Relaxed structures: Ti3Ge

In Ti3Ge, one Ge atom in 9 was replaced by Al or Si. All runs used one cell of 36 atoms, in which the atoms and the lattice relaxed.

Ti3Ge (I4/mmm), relaxed in PBEsol:
{"group": "I4/mmm", "cell": {"a": 3.84, "c": 8.482}, "sites": [["Ge", "2b", 0, 0, 0.5], ["Ti", "2a", 0, 0, 0], ["Ti", "4d", 0, 0.5, 0.25]]}

Ti3Ge (I4/mmm), relaxed in HSE06:
{"group": "I4/mmm", "cell": {"a": 3.869, "c": 8.543}, "sites": [["Ge", "2b", 0, 0, 0.5], ["Ti", "2a", 0, 0, 0], ["Ti", "4d", 0, 0.5, 0.25]]}

Ti3Ge (I4/mmm), relaxed in HSE12:
{"group": "I4/mmm", "cell": {"a": 3.864, "c": 8.537}, "sites": [["Ge", "2b", 0, 0, 0.5], ["Ti", "2a", 0, 0, 0], ["Ti", "4d", 0, 0.5, 0.25]]}

Al substituting for Ge in Ti3Ge (I4/mmm), 1 in 9, relaxed in r2SCAN:
{"group": "I4/mmm", "cell": {"a": 11.631, "c": 8.58}, "sites": [["Al", "2a", 0, 0, 0], ["Ge", "8h", 0.1664, 0.1664, 0.5], ["Ge", "8i", 0, 0.3331, 0], ["Ti", "2b", 0, 0, 0.5], ["Ti", "4d", 0, 0.5, 0.25], ["Ti", "8h", 0.1673, 0.1673, 0], ["Ti", "8j", 0, 0.3333, 0.5], ["Ti", "16k", 0.1665, 0.3335, 0.25], ["Ti", "16n", 0, 0.1676, 0.25]]}

Al substituting for Ge in Ti3Ge (I4/mmm), 1 in 9, relaxed in PBEsol:
{"group": "I4/mmm", "cell": {"a": 11.531, "c": 8.497}, "sites": [["Al", "2a", 0, 0, 0], ["Ge", "8h", 0.1664, 0.1664, 0.5], ["Ge", "8i", 0, 0.333, 0], ["Ti", "2b", 0, 0, 0.5], ["Ti", "4d", 0, 0.5, 0.25], ["Ti", "8h", 0.1676, 0.1676, 0], ["Ti", "8j", 0, 0.3333, 0.5], ["Ti", "16k", 0.1665, 0.3335, 0.25], ["Ti", "16n", 0, 0.1677, 0.2506]]}

Al substituting for Ge in Ti3Ge (I4/mmm), 1 in 9, relaxed in HSE06:
{"group": "I4/mmm", "cell": {"a": 11.611, "c": 8.569}, "sites": [["Al", "2a", 0, 0, 0], ["Ge", "8h", 0.1665, 0.1665, 0.5], ["Ge", "8i", 0, 0.333, 0], ["Ti", "2b", 0, 0, 0.5], ["Ti", "4d", 0, 0.5, 0.25], ["Ti", "8h", 0.1669, 0.1669, 0], ["Ti", "8j", 0, 0.3336, 0.5], ["Ti", "16k", 0.1665, 0.3335, 0.25], ["Ti", "16n", 0, 0.1676, 0.25]]}

Al substituting for Ge in Ti3Ge (I4/mmm), 1 in 9, relaxed in HSE12:
{"group": "I4/mmm", "cell": {"a": 11.594, "c": 8.563}, "sites": [["Al", "2a", 0, 0, 0], ["Ge", "8h", 0.1665, 0.1665, 0.5], ["Ge", "8i", 0, 0.3329, 0], ["Ti", "2b", 0, 0, 0.5], ["Ti", "4d", 0, 0.5, 0.25], ["Ti", "8h", 0.1666, 0.1666, 0], ["Ti", "8j", 0, 0.3339, 0.5], ["Ti", "16k", 0.1665, 0.3335, 0.25], ["Ti", "16n", 0, 0.1675, 0.25]]}

Si substituting for Ge in Ti3Ge (I4/mmm), 1 in 9, relaxed in r2SCAN:
{"group": "I4/mmm", "cell": {"a": 11.609, "c": 8.55}, "sites": [["Ge", "8h", 0.1671, 0.1671, 0.5], ["Ge", "8i", 0, 0.3336, 0], ["Si", "2a", 0, 0, 0], ["Ti", "2b", 0, 0, 0.5], ["Ti", "4d", 0, 0.5, 0.25], ["Ti", "8h", 0.1641, 0.1641, 0], ["Ti", "8j", 0, 0.3336, 0.5], ["Ti", "16k", 0.1666, 0.3334, 0.25], ["Ti", "16n", 0, 0.166, 0.2486]]}

Si substituting for Ge in Ti3Ge (I4/mmm), 1 in 9, relaxed in PBEsol:
{"group": "I4/mmm", "cell": {"a": 11.509, "c": 8.472}, "sites": [["Ge", "8h", 0.1671, 0.1671, 0.5], ["Ge", "8i", 0, 0.3336, 0], ["Si", "2a", 0, 0, 0], ["Ti", "2b", 0, 0, 0.5], ["Ti", "4d", 0, 0.5, 0.25], ["Ti", "8h", 0.1643, 0.1643, 0], ["Ti", "8j", 0, 0.3335, 0.5], ["Ti", "16k", 0.1666, 0.3334, 0.25], ["Ti", "16n", 0, 0.1661, 0.2489]]}

Si substituting for Ge in Ti3Ge (I4/mmm), 1 in 9, relaxed in HSE06:
{"group": "I4/mmm", "cell": {"a": 11.596, "c": 8.533}, "sites": [["Ge", "8h", 0.167, 0.167, 0.5], ["Ge", "8i", 0, 0.3336, 0], ["Si", "2a", 0, 0, 0], ["Ti", "2b", 0, 0, 0.5], ["Ti", "4d", 0, 0.5, 0.25], ["Ti", "8h", 0.1637, 0.1637, 0], ["Ti", "8j", 0, 0.3338, 0.5], ["Ti", "16k", 0.1666, 0.3334, 0.25], ["Ti", "16n", 0, 0.1661, 0.2483]]}

Si substituting for Ge in Ti3Ge (I4/mmm), 1 in 9, relaxed in HSE12:
{"group": "I4/mmm", "cell": {"a": 11.582, "c": 8.526}, "sites": [["Ge", "8h", 0.167, 0.167, 0], ["Ge", "8j", 0, 0.3336, 0.5], ["Si", "2b", 0, 0, 0.5], ["Ti", "2a", 0, 0, 0], ["Ti", "4d", 0, 0.5, 0.25], ["Ti", "8h", 0.1634, 0.1634, 0.5], ["Ti", "8i", 0, 0.3341, 0], ["Ti", "16k", 0.1665, 0.3335, 0.25], ["Ti", "16n", 0, 0.1662, 0.2518]]}
